Relaxed structures: Ga2Al3As5

Films of Ga2Al3As5 with (11-20) faces were cut to different thicknesses. Each has the bulk's composition, and bare surfaces. Indices refer to the conventional cell of the ordered crystal (R3m). On the cubic axes of the simpler crystal in which Al and Ga aren't told apart, (11-20) is of the type {110}. The in-plane lattice was held at the bulk's, and all atoms relaxed.

The (11-20) surface of Ga2Al3As5 (Cm), 4.0 Å film, relaxed in r2SCAN (VASP):
20
Lattice="16.5345 -0.0012 0 -0.9746 6.8817 0 0 0 15.007" pbc="T T F"
As 10.853 0.17 6.274
As 4.037 1.572 6.283
As 13.772 2.927 6.284
As 6.962 4.307 6.273
As 0.142 5.703 6.27
Al 12.977 0.844 7.243
Al 6.169 2.23 7.25
Al 15.888 3.623 7.246
Ga 9.098 4.954 7.222
Ga 2.279 6.352 7.212
Al 16.376 0.182 7.761
Ga 9.585 1.513 7.785
Ga 2.767 2.912 7.795
Al 12.49 4.285 7.764
Al 5.682 5.671 7.757
As 7.449 0.866 8.734
As 0.629 2.263 8.737
As 10.365 3.61 8.733
As 3.55 5.013 8.724
As 13.285 6.368 8.723

The (11-20) surface of Ga2Al3As5 (Cm), 4.0 Å film, relaxed in PBEsol (VASP):
20
Lattice="16.5309 -0.0014 0 -0.9744 6.8847 0 0 0 15.007" pbc="T T F"
As 0.146 5.711 6.247
As 10.855 0.16 6.263
As 4.038 1.563 6.271
As 13.778 2.915 6.255
As 6.968 4.307 6.25
Ga 9.093 4.954 7.235
Ga 2.272 6.356 7.231
Al 12.972 0.846 7.271
Al 6.161 2.242 7.273
Al 15.876 3.641 7.266
Al 16.363 0.198 7.741
Al 12.485 4.288 7.736
Al 5.674 5.684 7.734
Ga 9.581 1.512 7.772
Ga 2.759 2.914 7.776
As 10.368 3.602 8.744
As 3.551 5.006 8.736
As 7.455 0.864 8.757
As 0.633 2.269 8.76
As 13.291 6.358 8.752

The (11-20) surface of Ga2Al3As5 (Cm), 6.0 Å film, relaxed in r2SCAN (VASP):
30
Lattice="16.5345 -0.0012 0 -0.9746 6.8817 0 0 0 17.0141" pbc="T T F"
As 10.682 0.356 6.271
As 3.879 1.735 6.272
As 13.611 3.104 6.286
As 6.799 4.48 6.282
As -0.017 5.861 6.287
Al 12.98 0.845 6.876
Al 6.179 2.214 6.882
Al 15.901 3.594 6.888
Ga 9.096 4.968 6.869
Ga 2.281 6.352 6.872
As 7.429 0.876 8.507
Ga 9.901 1.201 8.507
As 0.626 2.257 8.507
Ga 3.096 2.579 8.507
As 10.361 3.641 8.507
Al 12.822 3.94 8.507
As 3.55 5.02 8.507
Al 6.013 5.311 8.507
As 13.256 6.389 8.507
Al -0.812 6.697 8.507
Al 12.98 0.845 10.138
Al 6.179 2.214 10.132
Al 15.901 3.594 10.126
Ga 9.096 4.968 10.145
Ga 2.281 6.352 10.142
As 10.682 0.356 10.743
As 3.879 1.735 10.742
As 13.611 3.104 10.728
As 6.799 4.48 10.732
As -0.017 5.861 10.727

The (11-20) surface of Ga2Al3As5 (Cm), 6.0 Å film, relaxed in PBEsol (VASP):
30
Lattice="16.5309 -0.0014 0 -0.9744 6.8847 0 0 0 17.0141" pbc="T T F"
As 10.666 0.365 6.263
As 3.866 1.741 6.263
As 13.597 3.118 6.266
As 6.793 4.491 6.265
As -0.018 5.87 6.27
Al 12.969 0.854 6.897
Al 6.17 2.223 6.903
Al 15.891 3.6 6.91
Ga 9.089 4.976 6.884
Ga 2.28 6.355 6.885
As 7.44 0.863 8.507
Ga 9.913 1.192 8.507
As 0.639 2.242 8.507
Ga 3.111 2.565 8.507
As 10.365 3.637 8.507
Al 12.836 3.924 8.507
As 3.558 5.013 8.507
Al 6.029 5.293 8.507
As 13.265 6.38 8.507
Al -0.792 6.677 8.507
Al 12.969 0.854 10.117
Al 6.17 2.223 10.111
Al 15.891 3.6 10.104
Ga 9.089 4.976 10.13
Ga 2.28 6.355 10.129
As 13.597 3.118 10.748
As 6.793 4.491 10.749
As -0.018 5.87 10.744
As 10.666 0.365 10.751
As 3.866 1.741 10.751

The (11-20) surface of Ga2Al3As5 (Cm), 8.0 Å film, relaxed in r2SCAN (VASP):
40
Lattice="16.5345 -0.0012 0 -0.9746 6.8817 0 0 0 19.0211" pbc="T T F"
As 10.675 0.361 6.258
As 3.869 1.74 6.263
As 13.61 3.102 6.264
As 6.801 4.479 6.254
As -0.015 5.86 6.26
Al 12.933 0.89 6.982
Al 6.13 2.265 6.986
Al 15.857 3.642 6.988
Ga 9.057 5.012 6.965
Ga 2.241 6.394 6.965
Ga 9.825 1.271 8.392
Ga 3.021 2.65 8.398
Al 12.754 4.012 8.379
Al 5.951 5.386 8.375
Al -0.868 6.767 8.382
As 3.508 5.067 8.548
As 7.382 0.924 8.563
As 0.578 2.303 8.563
As 10.315 3.687 8.555
As 13.22 6.433 8.555
As 10.802 0.246 10.466
As 3.995 1.626 10.473
As 13.708 2.992 10.466
As 6.895 4.365 10.458
As 0.09 5.744 10.458
Al 13.242 0.571 10.642
Al 6.438 1.945 10.646
Al -0.381 3.326 10.639
Ga 9.338 4.712 10.629
Ga 2.533 6.091 10.623
Al 16.345 0.201 12.033
Al 12.445 4.331 12.039
Al 5.643 5.706 12.035
Ga 9.544 1.571 12.056
Ga 2.729 2.953 12.056
As 7.289 1.038 12.767
As 0.472 2.42 12.761
As 10.188 3.801 12.763
As 3.382 5.181 12.758
As 13.123 6.543 12.757

The (11-20) surface of Ga2Al3As5 (Cm), 8.0 Å film, relaxed in PBEsol (VASP):
40
Lattice="16.5309 -0.0014 0 -0.9744 6.8847 0 0 0 19.0211" pbc="T T F"
As 13.601 3.11 6.237
As 6.798 4.484 6.23
As -0.015 5.866 6.237
As 10.662 0.365 6.253
As 3.859 1.739 6.256
Al 12.916 0.907 7.022
Al 6.115 2.28 7.026
Al 15.84 3.657 7.026
Ga 9.044 5.021 6.989
Ga 2.234 6.398 6.991
Ga 9.831 1.271 8.393
Ga 3.027 2.643 8.396
Al 12.761 4.006 8.368
Al 5.959 5.379 8.365
Al -0.855 6.76 8.373
As 7.392 0.917 8.578
As 0.588 2.296 8.576
As 10.317 3.687 8.563
As 3.512 5.06 8.558
As 13.227 6.43 8.57
As 6.905 4.359 10.443
As 0.101 5.738 10.445
As 10.804 0.245 10.458
As 4 1.618 10.463
As 13.714 2.987 10.451
Al -0.368 3.317 10.648
Ga 9.344 4.713 10.628
Ga 2.54 6.085 10.625
Al 13.249 0.564 10.653
Al 6.446 1.937 10.656
Al 16.327 0.215 11.995
Ga 9.531 1.579 12.032
Ga 2.722 2.956 12.03
Al 12.429 4.35 11.999
Al 5.627 5.722 11.995
As 7.285 1.042 12.791
As 0.472 2.424 12.784
As 10.175 3.807 12.769
As 3.372 5.181 12.765
As 13.113 6.552 12.784
